Relaxed structures: Sr2Bi2O5

In Sr2Bi2O5, a fraction x of the Sr atoms was replaced by Ba. Every composition used one cell of 36 atoms with 8 of these sites, and the atoms and the lattice relaxed.

Sr2Bi2O5 (Pnma), relaxed in r2SCAN (VASP):
{"group": "Pnma", "cell": {"a": 14.377, "b": 6.199, "c": 7.677}, "sites": [["Bi", "4c", 0.1846, 0.75, 0.384], ["Bi", "4c", 0.1918, 0.75, 0.8685], ["O", "4c", 0.2429, 0.75, 0.1282], ["O", "8d", 0.0868, 0.51, 0.3674], ["O", "8d", 0.0932, 0.5108, 0.882], ["Sr", "4c", 0.0532, 0.25, 0.1232], ["Sr", "4c", 0.066, 0.25, 0.6267]]}

Sr2Bi2O5 (Pnma), relaxed in PBEsol (VASP):
{"group": "Pnma", "cell": {"a": 14.227, "b": 6.16, "c": 7.632}, "sites": [["Bi", "4c", 0.1863, 0.75, 0.3848], ["Bi", "4c", 0.1932, 0.75, 0.8669], ["O", "4c", 0.2458, 0.75, 0.1276], ["O", "8d", 0.0872, 0.508, 0.3676], ["O", "8d", 0.0932, 0.5091, 0.8818], ["Sr", "4c", 0.0528, 0.25, 0.1233], ["Sr", "4c", 0.0655, 0.25, 0.6265]]}

Ba3Sr5Bi8O20 (Pm), relaxed in PBEsol (VASP):
{"group": "Pm", "cell": {"a": 7.804, "b": 6.233, "c": 14.564, "beta": 90.02}, "sites": [["Ba", "1a", 0.128, 0, 0.569], ["Ba", "1a", 0.3736, 0, 0.0642], ["Ba", "1b", 0.8725, 0.5, 0.4346], ["Bi", "1a", 0.1249, 0, 0.3163], ["Bi", "1a", 0.3819, 0, 0.8154], ["Bi", "1a", 0.6263, 0, 0.3114], ["Bi", "1a", 0.8705, 0, 0.8092], ["Bi", "1b", 0.1235, 0.5, 0.1872], ["Bi", "1b", 0.3745, 0.5, 0.6939], ["Bi", "1b", 0.622, 0.5, 0.1794], ["Bi", "1b", 0.8758, 0.5, 0.6882], ["O", "1a", 0.1282, 0, 0.7614], ["O", "1a", 0.3739, 0, 0.2572], ["O", "1b", 0.6272, 0.5, 0.7487], ["O", "1b", 0.8701, 0.5, 0.2404], ["O", "2c", 0.1078, 0.2636, 0.0891], ["O", "2c", 0.144, 0.242, 0.4118], ["O", "2c", 0.3673, 0.2469, 0.9095], ["O", "2c", 0.392, 0.2639, 0.5955], ["O", "2c", 0.609, 0.2358, 0.4093], ["O", "2c", 0.6425, 0.2626, 0.0825], ["O", "2c", 0.8562, 0.2582, 0.5925], ["O", "2c", 0.8816, 0.2407, 0.9061], ["Sr", "1a", 0.6205, 0, 0.5548], ["Sr", "1a", 0.8764, 0, 0.0494], ["Sr", "1b", 0.1202, 0.5, 0.9448], ["Sr", "1b", 0.3802, 0.5, 0.4499], ["Sr", "1b", 0.6287, 0.5, 0.9318]]}

BaSrBi2O5 (Pnma), relaxed in PBEsol (VASP):
{"group": "Pnma", "cell": {"a": 14.683, "b": 6.255, "c": 7.865}, "sites": [["Ba", "4c", 0.0671, 0.25, 0.6279], ["Bi", "4c", 0.1832, 0.75, 0.3749], ["Bi", "4c", 0.189, 0.75, 0.8758], ["O", "4c", 0.2416, 0.75, 0.1274], ["O", "8d", 0.0887, 0.508, 0.3563], ["O", "8d", 0.0919, 0.5139, 0.8914], ["Sr", "4c", 0.0523, 0.25, 0.1202]]}

Ba3SrBi4O10 (Pmc21), relaxed in PBEsol (VASP):
{"group": "Pmc2_1", "cell": {"a": 6.34, "b": 7.953, "c": 14.611}, "sites": [["Ba", "2a", 0, 0.3769, 0.0681], ["Ba", "2b", 0.5, 0.123, 0.9335], ["Ba", "2b", 0.5, 0.3703, 0.4412], ["Bi", "2a", 0, 0.1216, 0.3084], ["Bi", "2a", 0, 0.3718, 0.8137], ["Bi", "2b", 0.5, 0.1243, 0.1847], ["Bi", "2b", 0.5, 0.3706, 0.6894], ["O", "2a", 0, 0.3763, 0.2624], ["O", "2b", 0.5, 0.1217, 0.7413], ["O", "4c", 0.2304, 0.129, 0.4071], ["O", "4c", 0.2361, 0.3819, 0.91], ["O", "4c", 0.2586, 0.1081, 0.0908], ["O", "4c", 0.2601, 0.3569, 0.5943], ["Sr", "2a", 0, 0.1253, 0.5529]]}

Ba2Bi2O5 (Pnma), relaxed in r2SCAN (VASP):
{"group": "Pnma", "cell": {"a": 14.756, "b": 6.476, "c": 8.095}, "sites": [["Ba", "4c", 0.0597, 0.25, 0.1241], ["Ba", "4c", 0.0685, 0.25, 0.6261], ["Bi", "4c", 0.1854, 0.75, 0.3762], ["Bi", "4c", 0.1904, 0.75, 0.8766], ["O", "4c", 0.2334, 0.75, 0.1275], ["O", "8d", 0.0911, 0.5173, 0.3689], ["O", "8d", 0.0955, 0.5183, 0.8806]]}

Ba2Bi2O5 (Pnma), relaxed in PBEsol (VASP):
{"group": "Pnma", "cell": {"a": 14.558, "b": 6.419, "c": 8.033}, "sites": [["Ba", "4c", 0.059, 0.25, 0.1241], ["Ba", "4c", 0.0676, 0.25, 0.6259], ["Bi", "4c", 0.1875, 0.75, 0.3772], ["Bi", "4c", 0.1921, 0.75, 0.8749], ["O", "4c", 0.2372, 0.75, 0.1271], ["O", "8d", 0.0918, 0.5143, 0.3691], ["O", "8d", 0.0955, 0.5157, 0.8804]]}
